Relaxed structures: Sc3ZnAl2

In Sc3ZnAl2, a fraction x of the Al atoms was replaced by In. Every composition used one cell of 12 atoms with 4 of these sites, and the atoms and the lattice relaxed.

Sc3ZnAl2 (P4/mmm), relaxed in BEEF-vdW (VASP):
{"group": "P4/mmm", "cell": {"a": 3.318, "c": 10.415}, "sites": [["Al", "2h", 0.5, 0.5, 0.1702], ["Sc", "1a", 0, 0, 0], ["Sc", "2g", 0, 0, 0.3381], ["Zn", "1d", 0.5, 0.5, 0.5]]}

Sc3ZnAl2 (P4/mmm), relaxed in r2SCAN+D3(BJ)+SOC (our DFT code):
{"group": "P4/mmm", "cell": {"a": 3.288, "c": 10.319}, "sites": [["Al", "2h", 0.5, 0.5, 0.1713], ["Sc", "1a", 0, 0, 0], ["Sc", "2g", 0, 0, 0.3404], ["Zn", "1d", 0.5, 0.5, 0.5]]}

Sc3ZnAl2 (P4/mmm), relaxed in HSE06 (our DFT code):
{"group": "P4/mmm", "cell": {"a": 3.328, "c": 10.33}, "sites": [["Al", "2h", 0.5, 0.5, 0.1706], ["Sc", "1a", 0, 0, 0], ["Sc", "2g", 0, 0, 0.3389], ["Zn", "1d", 0.5, 0.5, 0.5]]}

Sc6Zn2Al3In (I4mm), relaxed in PBEsol (our DFT code):
{"group": "I4mm", "cell": {"a": 4.676, "c": 20.862}, "sites": [["Al", "2a", 0, 0, 0.4122], ["Al", "2a", 0, 0, 0.5856], ["Al", "2a", 0, 0, 0.9119], ["In", "2a", 0, 0, 0.086], ["Sc", "4b", 0, 0.5, 0.174], ["Sc", "4b", 0, 0.5, 0.3292], ["Sc", "4b", 0, 0.5, 0.4963], ["Zn", "2a", 0, 0, 0.2529], ["Zn", "2a", 0, 0, 0.7523]]}

Sc3ZnAlIn (I4/mmm), relaxed in PBEsol (our DFT code):
{"group": "I4/mmm", "cell": {"a": 4.704, "c": 21.144}, "sites": [["Al", "4e", 0, 0, 0.1623], ["In", "4e", 0, 0, 0.3378], ["Sc", "4d", 0, 0.5, 0.25], ["Sc", "8g", 0, 0.5, 0.076], ["Zn", "2a", 0, 0, 0], ["Zn", "2b", 0, 0, 0.5]]}

Sc3ZnAlIn (I4/mmm), relaxed in BEEF-vdW (VASP):
{"group": "I4/mmm", "cell": {"a": 4.774, "c": 21.427}, "sites": [["Al", "4e", 0, 0, 0.1625], ["In", "4e", 0, 0, 0.3375], ["Sc", "4d", 0, 0.5, 0.25], ["Sc", "8g", 0, 0.5, 0.0765], ["Zn", "2a", 0, 0, 0], ["Zn", "2b", 0, 0, 0.5]]}

Sc3ZnAlIn (I4/mmm), relaxed in r2SCAN+D3(BJ)+SOC (our DFT code):
{"group": "I4/mmm", "cell": {"a": 4.715, "c": 21.176}, "sites": [["Al", "4e", 0, 0, 0.1623], ["In", "4e", 0, 0, 0.3378], ["Sc", "4d", 0, 0.5, 0.25], ["Sc", "8g", 0, 0.5, 0.0761], ["Zn", "2a", 0, 0, 0], ["Zn", "2b", 0, 0, 0.5]]}

Sc3ZnAlIn (I4/mmm), relaxed in HSE06 (our DFT code):
{"group": "I4/mmm", "cell": {"a": 4.77, "c": 21.245}, "sites": [["Al", "4e", 0, 0, 0.1625], ["In", "4e", 0, 0, 0.3376], ["Sc", "4d", 0, 0.5, 0.25], ["Sc", "8g", 0, 0.5, 0.0767], ["Zn", "2a", 0, 0, 0], ["Zn", "2b", 0, 0, 0.5]]}

Sc6Zn2AlIn3 (I4mm), relaxed in PBEsol (our DFT code):
{"group": "I4mm", "cell": {"a": 4.732, "c": 21.357}, "sites": [["Al", "2a", 0, 0, 0.9109], ["In", "2a", 0, 0, 0.0875], ["In", "2a", 0, 0, 0.4105], ["In", "2a", 0, 0, 0.5878], ["Sc", "4b", 0, 0.5, 0.1768], ["Sc", "4b", 0, 0.5, 0.326], ["Sc", "4b", 0, 0.5, 0.4968], ["Zn", "2a", 0, 0, 0.2517], ["Zn", "2a", 0, 0, 0.7525]]}

Sc3ZnIn2 (P4/mmm), relaxed in r2SCAN (our DFT code):
{"group": "P4/mmm", "cell": {"a": 3.402, "c": 10.878}, "sites": [["In", "2h", 0.5, 0.5, 0.1783], ["Sc", "1a", 0, 0, 0], ["Sc", "2g", 0, 0, 0.3533], ["Zn", "1d", 0.5, 0.5, 0.5]]}

Sc3ZnIn2 (P4/mmm), relaxed in PBEsol (our DFT code):
{"group": "P4/mmm", "cell": {"a": 3.366, "c": 10.782}, "sites": [["In", "2h", 0.5, 0.5, 0.1782], ["Sc", "1a", 0, 0, 0], ["Sc", "2g", 0, 0, 0.3532], ["Zn", "1d", 0.5, 0.5, 0.5]]}

Sc3ZnIn2 (P4/mmm), relaxed in r2SCAN+D3(BJ)+SOC (our DFT code):
{"group": "P4/mmm", "cell": {"a": 3.379, "c": 10.794}, "sites": [["In", "2h", 0.5, 0.5, 0.1782], ["Sc", "1a", 0, 0, 0], ["Sc", "2g", 0, 0, 0.3532], ["Zn", "1d", 0.5, 0.5, 0.5]]}

Sc3ZnIn2 (P4/mmm), relaxed in HSE06 (our DFT code):
{"group": "P4/mmm", "cell": {"a": 3.414, "c": 10.87}, "sites": [["In", "2h", 0.5, 0.5, 0.1779], ["Sc", "1a", 0, 0, 0], ["Sc", "2g", 0, 0, 0.3523], ["Zn", "1d", 0.5, 0.5, 0.5]]}
